Relaxed structures: GeO2

Superlattices of GeO2 and NbO2 were built with (001) interfaces. Each has n planes of Ge and then n of Nb, and n was varied. Each stands free: its atoms and lattice relaxed, so the two kinds of layer share one in-plane lattice. The two pure crystals are given unstrained, in the same structure.

GeO2 (P42/mnm), relaxed in r2SCAN (VASP):
{"group": "P4_2/mnm", "cell": {"a": 4.414, "c": 2.878}, "sites": [["Ge", "2a", 0, 0, 0], ["O", "4f", 0.1942, 0.8058, 0.5]]}

GeO2 (P42/mnm), relaxed in vdW-DF3-opt1 (Quantum ESPRESSO):
{"group": "P4_2/mnm", "cell": {"a": 4.437, "c": 2.896}, "sites": [["Ge", "2a", 0, 0, 0], ["O", "4f", 0.1938, 0.8062, 0.5]]}

NbGeO4 (Cmmm), 1 + 1 superlattice, unstable to distortion according to a learned potential, relaxed in r2SCAN (VASP):
{"group": "Cmmm", "cell": {"a": 6.547, "b": 6.658, "c": 2.906}, "sites": [["Ge", "2c", 0, 0.5, 0.5], ["Nb", "2a", 0, 0, 0], ["O", "4g", 0.1917, 0.5, 0], ["O", "4j", 0, 0.2183, 0.5]]}

NbGeO4 (Cmmm), 1 + 1 superlattice, unstable to distortion according to a learned potential, relaxed in PBEsol (Quantum ESPRESSO):
{"group": "Cmmm", "cell": {"a": 6.55, "b": 6.667, "c": 2.903}, "sites": [["Ge", "2c", 0, 0.5, 0.5], ["Nb", "2a", 0, 0, 0], ["O", "4g", 0.1927, 0.5, 0], ["O", "4j", 0, 0.2167, 0.5]]}

NbGeO4 (Cmmm), 1 + 1 superlattice, unstable to distortion according to a learned potential, relaxed in vdW-DF3-opt1 (Quantum ESPRESSO):
{"group": "Cmmm", "cell": {"a": 6.559, "b": 6.669, "c": 2.924}, "sites": [["Ge", "2c", 0, 0.5, 0.5], ["Nb", "2a", 0, 0, 0], ["O", "4g", 0.193, 0.5, 0], ["O", "4j", 0, 0.2162, 0.5]]}

NbGeO4 (P-421m), 2 + 2 superlattice, relaxed in PBEsol (Quantum ESPRESSO):
{"group": "P-42_1m", "cell": {"a": 4.575, "c": 6.165}, "sites": [["Ge", "2c", 0, 0.5, 0.6147], ["Nb", "2c", 0, 0.5, 0.1255], ["O", "4e", 0.1914, 0.6914, 0.8613], ["O", "4e", 0.1959, 0.6959, 0.3791]]}

NbGeO4 (P-421m), 2 + 2 superlattice, relaxed in vdW-DF3-opt1 (Quantum ESPRESSO):
{"group": "P-42_1m", "cell": {"a": 4.598, "c": 6.192}, "sites": [["Ge", "2c", 0, 0.5, 0.6162], ["Nb", "2c", 0, 0.5, 0.127], ["O", "4e", 0.192, 0.692, 0.8647], ["O", "4e", 0.1955, 0.6955, 0.3783]]}

NbO2 (P42/mnm), unstable to distortion according to a learned potential, relaxed in LDA (VASP):
{"group": "P4_2/mnm", "cell": {"a": 4.933, "c": 2.896}, "sites": [["Nb", "2a", 0, 0, 0], ["O", "4f", 0.2107, 0.7893, 0.5]]}

NbO2 (P42/mnm), unstable to distortion according to a learned potential, relaxed in vdW-DF3-opt1 (Quantum ESPRESSO):
{"group": "P4_2/mnm", "cell": {"a": 4.934, "c": 2.897}, "sites": [["Nb", "2a", 0, 0, 0], ["O", "4f", 0.2114, 0.7886, 0.5]]}
